Relaxed structures: Y2Sc3Al2N7

Biaxial strain was applied to Y2Sc3Al2N7 in the (0001) plane. Positive strain is tensile. The atoms and the rest of the lattice relaxed, so that the only stress is the imposed one.

Y2Sc3Al2N7 (R3m), -0.5% biaxial strain in the (0001) plane, relaxed in PBEsol (VASP):
{"group": "R3m", "cell": {"a": 3.155, "c": 54.37}, "sites": [["Al", "3a", 0, 0, 0.1438], ["Al", "3a", 0, 0, 0.8529], ["N", "3a", 0, 0, 0.0757], ["N", "3a", 0, 0, 0.2064], ["N", "3a", 0, 0, 0.3615], ["N", "3a", 0, 0, 0.4982], ["N", "3a", 0, 0, 0.641], ["N", "3a", 0, 0, 0.7899], ["N", "3a", 0, 0, 0.9268], ["Sc", "3a", 0, 0, 0.284], ["Sc", "3a", 0, 0, 0.4329], ["Sc", "3a", 0, 0, 0.7187], ["Y", "3a", 0, 0, 0.0013], ["Y", "3a", 0, 0, 0.5666]]}

Y2Sc3Al2N7 (R3m), +0.5% biaxial strain in the (0001) plane, relaxed in PBEsol (VASP):
{"group": "R3m", "cell": {"a": 3.187, "c": 54.135}, "sites": [["Al", "3a", 0, 0, 0.147], ["Al", "3a", 0, 0, 0.8562], ["N", "3a", 0, 0, 0.0732], ["N", "3a", 0, 0, 0.2102], ["N", "3a", 0, 0, 0.359], ["N", "3a", 0, 0, 0.5018], ["N", "3a", 0, 0, 0.6385], ["N", "3a", 0, 0, 0.7934], ["N", "3a", 0, 0, 0.9243], ["Sc", "3a", 0, 0, 0.2813], ["Sc", "3a", 0, 0, 0.5671], ["Sc", "3a", 0, 0, 0.716], ["Y", "3a", 0, 0, 0.4333], ["Y", "3a", 0, 0, 0.9987]]}

Y2Sc3Al2N7 (R3m), +1% biaxial strain in the (0001) plane, relaxed in PBEsol (VASP):
{"group": "R3m", "cell": {"a": 3.203, "c": 54.017}, "sites": [["Al", "3a", 0, 0, 0.147], ["Al", "3a", 0, 0, 0.8562], ["N", "3a", 0, 0, 0.0732], ["N", "3a", 0, 0, 0.2102], ["N", "3a", 0, 0, 0.359], ["N", "3a", 0, 0, 0.5018], ["N", "3a", 0, 0, 0.6386], ["N", "3a", 0, 0, 0.7934], ["N", "3a", 0, 0, 0.9243], ["Sc", "3a", 0, 0, 0.2813], ["Sc", "3a", 0, 0, 0.5671], ["Sc", "3a", 0, 0, 0.716], ["Y", "3a", 0, 0, 0.4333], ["Y", "3a", 0, 0, 0.9987]]}

Y2Sc3Al2N7 (R3m), +1% biaxial strain in the (0001) plane, other dimensions held, relaxed in PBEsol (VASP):
{"group": "R3m", "cell": {"a": 3.203, "c": 54.253}, "sites": [["Al", "3a", 0, 0, 0.147], ["Al", "3a", 0, 0, 0.8562], ["N", "3a", 0, 0, 0.0732], ["N", "3a", 0, 0, 0.2102], ["N", "3a", 0, 0, 0.3589], ["N", "3a", 0, 0, 0.5017], ["N", "3a", 0, 0, 0.6386], ["N", "3a", 0, 0, 0.7934], ["N", "3a", 0, 0, 0.9244], ["Sc", "3a", 0, 0, 0.2814], ["Sc", "3a", 0, 0, 0.5671], ["Sc", "3a", 0, 0, 0.716], ["Y", "3a", 0, 0, 0.4333], ["Y", "3a", 0, 0, 0.9987]]}
